Relaxed structures: CrMn2O6

Sheets with different numbers of (001) layers were taken from layered CrMn2O6, stacked as in the bulk. Indices refer to the conventional cell of the ordered crystal (Cmce). Each sheet stands free in vacuum, and its atoms and in-plane lattice relaxed.

CrMn2O6 (Cmce), spin-polarized, relaxed in PBE+D3(BJ) (VASP):
{"group": "Cmce", "cell": {"a": 8.655, "b": 4.982, "c": 9.16}, "sites": [["Cr", "4a", 0, 0, 0], ["Mn", "8d", 0.1668, 0, 0.5], ["O", "8f", 0, 0.1642, 0.604], ["O", "16g", 0.1679, 0.1677, 0.8959]]}

A sheet of CrMn2O6 (Cmce), 1 layer, spin-polarized, relaxed in PBE+D3(BJ) (VASP):
9
Lattice="4.9898 0 0 -2.4949 4.3213 0 0 0 14.9064" pbc="T T F"
O 1.675 0 6.497
O -0.838 1.451 6.497
O 1.657 2.871 6.497
Cr 0 0 7.453
Mn 2.495 1.44 7.453
Mn 0 2.881 7.453
O 3.315 0 8.409
O 0.838 1.451 8.409
O -1.657 2.871 8.409

A sheet of CrMn2O6 (Cmce), 2 layers, spin-polarized, relaxed in PBE+D3(BJ) (VASP):
18
Lattice="4.9851 0 0 -2.4925 4.3238 0 0 0 19.4864" pbc="T T F"
O 1.672 0 6.463
O -0.837 1.452 6.462
O 1.656 2.872 6.462
Cr 0 0 7.424
Mn 2.493 1.442 7.416
Mn 0 2.882 7.416
O 3.312 0 8.372
O 0.836 1.452 8.372
O 3.329 2.872 8.372
O 0.82 0 11.114
O 3.329 1.452 11.114
O 0.836 2.872 11.114
Cr 2.493 0 12.063
Mn 0 1.442 12.07
Mn 2.493 2.882 12.07
O 4.165 0 13.024
O 1.656 1.452 13.025
O -0.837 2.872 13.025
